MgMoBr6 (R-3)

MgMoBr6 was derived from MgMoF6 (R-3) by replacing F by Br.

How was it computed?
The geometry is from PBEsol (our DFT code, 420 eV cutoff) under symmetry constraints. Values from r2SCAN (our DFT code) and the hybrid HSE06 (our DFT code) follow a separate relaxation.

Computing times, on virtual CPUs of a shared AMD EPYC server
Method | k-points | One run
PBEsol (our DFT code) | 6×6×6 | 52 s on 1 CPU
r2SCAN (our DFT code) | 6×6×6 | 47 s on 1 CPU
TM (VASP) | 6×6×6 | not given
HSE06 (our DFT code) | 5×5×5 | 72 s on 6 CPUs
PBEsol+DMFT (w2dynamics) | 6×6×6 | not given
One run is the wall time to compute the 8-atom cell from scratch, at fixed geometry with those k-points, plus any analysis of its bands, orbitals and charges, which differs between methods. DMFT's k-points and times are for primitive cells, which can have fewer atoms, and one run covers its bands and all the iterations of its loop.

An atom moved by 1.0 Å as the cell relaxed, so its bonds may not be those that it was built with. PBEsol often misses the gap of magnetic compounds like this one. The formation energy's elemental references include the Br2 molecule. Bulk MgMoBr6 was computed with parallel spins. At its relaxed geometry under PBEsol, the lower of two antiparallel starts ends about 70 meV per magnetic atom higher, and no other order was tried.

Where are the atoms?
The crystal is trigonal (R-3). Its primitive cell in extended XYZ format, in Å:
8
Lattice="3.2271 1.8632 5.8132 -3.2271 1.8632 5.8132 0 -3.7263 5.8132" pbc="T T T"
Br -1.076 -1.778 7.291
Br 1.076 1.778 10.148
Br -1.002 1.821 7.291
Br 1.002 -1.821 10.148
Br 2.078 -0.043 7.291
Br -2.078 0.043 10.148
Mg 0 0 0
Mo 0 0 8.72

What does the calculation predict?
Property | Method and value
Formation energy (eV/atom) | PBEsol gives −0.962, r2SCAN gives −1.126, HSE06 gives −0.985
Spin moment per atom (μB) | PBEsol gives 0.25, r2SCAN gives 0.25, HSE06 gives 0.25
Volume per atom (Å³) | PBEsol gives 26.21, r2SCAN gives 27.37, HSE06 gives 27.88
Bulk modulus (GPa) | PBEsol gives 28, r2SCAN gives 28, HSE06 gives 23

It has no band gap in PBEsol, and the states at the Fermi level are mainly Mo d and Br p. Dynamical mean-field theory (PBEsol+DMFT in w2dynamics; U = 3.7 eV and J = 0.53 eV on Mo d; a static U of 3 eV on Br p) describes the paramagnet at 600 K. Such results depend on U and J, and some true Mott insulators stay metals. The paramagnet is a metal whose quasiparticles are damped, so its mass enhancement is rough. It has a mass enhancement of 2.9 and unscreened d moments of up to 1.9 μB.

What is known of its stability?
At 0 K, PBEsol finds no imaginary vibration at the zone centre.